Monoclinic Sn7Ge6PbSi2 from first principles

This crystal was derived from Sn7Ge6Si3 (Pm; itself made from Sn by substitution) by replacing 33.3% of the Si by Pb in an ordered pattern.

Method
The geometry is from r2SCAN (our DFT code, 500 eV cutoff) under symmetry constraints. Values from the machine-learned potential SevenNet-l3i5 and the hybrid HISS (our DFT code) follow a separate relaxation.

Computing times, on virtual CPUs of a shared AMD EPYC server
Method | k-points | One run
r2SCAN (our DFT code) | 6×8×2 | 2.5 min on 2 CPUs
r2SCAN (VASP) | 6×8×2 | not given
TM (VASP) | 6×8×2 | not given
r2SCAN+rVV10 (our DFT code) | 6×8×2 | 93 s on 2 CPUs
HSE06 (our DFT code) | 6×8×2 | 1.9 min on 12 CPUs
HISS (our DFT code) | 6×8×2 | 1.9 min on 12 CPUs
SevenNet-l3i5 | n/a | under 1 s on 1 CPU
One run is the wall time to compute the 16-atom cell from scratch, at fixed geometry with those k-points, plus any analysis of its bands, orbitals and charges, which differs between methods.

HISS tends to make a metal's bands too wide and its moments too large, so a GGA is often nearer to measurement. HISS is a doubly range-separated hybrid on PBE, with exact exchange only at middle range. The density of states is a broadened average over interpolated bands, and can be 20% or more from the value at the Fermi level itself.

Structure
The crystal is monoclinic (Pm). Its primitive cell in POSCAR format:
Sn7Ge6PbSi2
1.0
6.0813 0 -0.0011
0 4.3119 0
-0.0032 0 17.4886
Pb Si Ge Sn
1 2 6 7
Direct
0.5038 0 0.0181
0.2285 0 0.1395
0.7295 0.5 0.2403
0.7753 0.5 0.02
0.0049 0.5 0.1375
0.5043 0 0.2415
0.261 0 0.3561
0.7566 0.5 0.4832
0.2563 0 0.8881
0.0028 0.5 0.3577
0.5068 0 0.4813
0.9737 0.5 0.6137
0.257 0 0.6168
0.4741 0 0.7584
0.7573 0.5 0.756
0.0081 0.5 0.8919

Properties
Property | r2SCAN | SevenNet-l3i5 | HISS
Formation energy (eV/atom) | 0.115 | 0.086 | n/a
Volume per atom (Å³) | 28.66 | 29.24 | 27.99
Bulk modulus (GPa) | n/a | 51 | n/a
Density of states within 0.4 eV of E_F (states/eV per atom) | 0.08 | n/a | 0.03

It has no band gap in r2SCAN. It has none in HSE06 or HISS either.

Stability
At 0 K, SevenNet-l3i5 finds no imaginary vibration in a supercell of 64 atoms. In r2SCAN it is unstable against its elements.